Computed properties of P5I2 (R-3m)

The starting structure is that of Bi3Se4 (R-3m), with Bi replaced by P and Se replaced by equal parts of P and I in one ordered arrangement.

We optimised the atoms and lattice with plane-wave PBE+D3(BJ) in VASP, keeping the symmetry.

Computing times, on virtual CPUs of a shared server
Method | k-points | One run
PBE+D3(BJ) (VASP) | 12×12×12 | 4.3 min on 2 CPUs
SCAN (VASP) | 12×12×12 | 5.2 min on 12 CPUs
One run is the wall time to compute the 7-atom cell from scratch, at fixed geometry with those k-points, plus any analysis of its bands, orbitals and charges, which differs between methods.

A machine-learned potential finds that this structure, once disturbed, distorts and gains at least 203 meV per atom. The density of states is a broadened average over interpolated bands, and can be 20% or more from the value at the Fermi level itself. The formation energy's elemental references include the I2 molecule and orthorhombic P.

Property | PBE+D3(BJ)
Formation energy (eV/atom) | 0.151
Volume per atom (Å³) | 20.98
Density of states at E_F (states/eV per atom) | 0.33

It has no band gap in PBE+D3(BJ), and the states at the Fermi level are mainly P p and I p.

In PBE+D3(BJ) it is unstable against its elements.

The crystal is trigonal (R-3m). Its primitive cell in fractional coordinates:
a, b, c = 3.491, 3.491, 14.061 Å; α, β, γ = 90°, 97.13°, 120°
P 0.7097 0.8548 0.5645
P 0.2903 0.1452 0.4355
P 0 0 0
P 0.0978 0.5489 0.6467
P 0.9022 0.4511 0.3533
I 0.4289 0.7144 0.1433
I 0.5711 0.2856 0.8567